Relaxed structures: VNi5

In VNi5, every V atom was replaced by Cr, Nb or Ta. Each began in the structure of VNi5, and the atoms and the lattice relaxed within its symmetry.

CrNi5 (Cmmm), spin-polarized, relaxed in HISS (doubtful):
{"group": "Cmmm", "cell": {"a": 3.842, "b": 11.213, "c": 3.621}, "sites": [["Cr", "2a", 0, 0, 0], ["Ni", "2c", 0, 0.5, 0.5], ["Ni", "4i", 0, 0.3274, 0], ["Ni", "4j", 0, 0.1686, 0.5]]}

NbNi5 (Cmmm), relaxed in PBEsol:
{"group": "Cmmm", "cell": {"a": 3.588, "b": 10.574, "c": 3.605}, "sites": [["Nb", "2a", 0, 0, 0], ["Ni", "2c", 0, 0.5, 0.5], ["Ni", "4i", 0, 0.3328, 0], ["Ni", "4j", 0, 0.1709, 0.5]]}

NbNi5 (Cmmm), relaxed in HISS:
{"group": "Cmmm", "cell": {"a": 3.577, "b": 10.544, "c": 3.6}, "sites": [["Nb", "2a", 0, 0, 0], ["Ni", "2c", 0, 0.5, 0.5], ["Ni", "4i", 0, 0.3352, 0], ["Ni", "4j", 0, 0.1699, 0.5]]}

TaNi5 (Cmmm), relaxed in PBEsol:
{"group": "Cmmm", "cell": {"a": 3.589, "b": 10.582, "c": 3.602}, "sites": [["Ni", "2c", 0, 0.5, 0.5], ["Ni", "4i", 0, 0.333, 0], ["Ni", "4j", 0, 0.1709, 0.5], ["Ta", "2a", 0, 0, 0]]}

TaNi5 (Cmmm), held on the lattice of VNi5, relaxed in PBEsol:
{"group": "Cmmm", "cell": {"a": 3.49, "b": 10.386, "c": 3.516}, "sites": [["Ni", "2c", 0, 0.5, 0.5], ["Ni", "4i", 0, 0.332, 0], ["Ni", "4j", 0, 0.1713, 0.5], ["Ta", "2a", 0, 0, 0]]}

TaNi5 (Cmmm), held on the lattice of VNi5, relaxed in r2SCAN:
{"group": "Cmmm", "cell": {"a": 3.498, "b": 10.402, "c": 3.53}, "sites": [["Ni", "2c", 0, 0.5, 0.5], ["Ni", "4i", 0, 0.3319, 0], ["Ni", "4j", 0, 0.1715, 0.5], ["Ta", "2a", 0, 0, 0]]}

TaNi5 (Cmmm), held on the lattice of VNi5, relaxed in HSE06:
{"group": "Cmmm", "cell": {"a": 3.503, "b": 10.361, "c": 3.528}, "sites": [["Ni", "2c", 0, 0.5, 0.5], ["Ni", "4i", 0, 0.3333, 0], ["Ni", "4j", 0, 0.1708, 0.5], ["Ta", "2a", 0, 0, 0]]}

TaNi5 (Cmmm), held on the lattice of VNi5, relaxed in HISS:
{"group": "Cmmm", "cell": {"a": 3.499, "b": 10.278, "c": 3.509}, "sites": [["Ni", "2c", 0, 0.5, 0.5], ["Ni", "4i", 0, 0.3336, 0], ["Ni", "4j", 0, 0.1707, 0.5], ["Ta", "2a", 0, 0, 0]]}
